Crystal record: VZrCN (I41md)

This crystal was derived from VNbCN (I41md; itself made from NbN by substitution) by replacing Nb by Zr.

Method
The geometry is from r2SCAN (our DFT code, 500 eV cutoff) under symmetry constraints. Single-point runs followed with the hybrid HSE06 (our DFT code). Values from PBEsol (our DFT code) and the machine-learned potential SevenNet-l3i5 follow a separate relaxation.

Computing times, on virtual CPUs of a shared AMD EPYC server
Method | k-points | One run
r2SCAN (our DFT code) | 13×13×13 | 2.1 min on 1 CPU
r2SCAN (GPAW) | 13×13×13 | not given
PBEsol (our DFT code) | 13×13×13 | 68 s on 1 CPU
mBEEF (VASP) | 13×13×13 | not given
rSCAN (VASP) | 13×13×13 | not given
HSE06 (our DFT code) | 11×11×11 | 70 s on 12 CPUs
SevenNet-l3i5 | n/a | under 1 s on 1 CPU
PBEsol+DMFT (w2dynamics) | 12×12×12 | not given
One run is the wall time to compute the 8-atom cell from scratch, at fixed geometry with those k-points, plus any analysis of its bands, orbitals and charges, which differs between methods. DMFT's k-points and times are for primitive cells, which can have fewer atoms, and one run covers its bands and all the iterations of its loop.

The formation energy's elemental references include diamond-cubic C. HSE06 tends to make a metal's bands too wide and its moments too large, so a GGA is often nearer to measurement. The density of states is a broadened average over interpolated bands, and can be 20% or more from the value at the Fermi level itself.

Properties
Formation energy (eV/atom): r2SCAN gives −1.055, PBEsol gives −1.001, SevenNet-l3i5 gives −0.879
Volume per atom (Å³): r2SCAN gives 10.81, PBEsol gives 10.54, SevenNet-l3i5 gives 10.91
Bulk modulus (GPa): PBEsol gives 266
Density of states at E_F (states/eV per atom): r2SCAN gives 0.57, HSE06 gives 0.43, PBEsol gives 0.59
Shear modulus (GPa): PBEsol gives 152
Debye temperature from elasticity (K): PBEsol gives 722
Highest phonon at Γ (cm⁻¹): PBEsol gives 694, SevenNet-l3i5 gives 608

It has no band gap in r2SCAN, and the states at the Fermi level are mainly V d. It has none in HSE06 either. Dynamical mean-field theory (PBEsol+DMFT in w2dynamics; U = 5.8 eV and J = 0.64 eV on V d; a static U of 6 eV on N p) describes the paramagnet at 600 K. Such results depend on U and J, and some true Mott insulators stay metals. The paramagnet is a Fermi liquid. It has a mass enhancement of 1.5 and no large unscreened d moment.

Stability
At 0 K, PBEsol finds no imaginary vibration at the zone centre, though SevenNet-l3i5 finds it unstable, with imaginary vibration at the zone centre (down to 151i cm⁻¹).

Structure
{"space_group": "I41md (No. 109)", "abc_angstrom": [4.434, 4.434, 8.799], "angles": [90, 90, 90], "sites": [["C", "4a", 0, 0, 0.7599], ["N", "4a", 0, 0, 0.2462], ["V", "4a", 0, 0, 0.9905], ["Zr", "4a", 0, 0, 0.5034]]}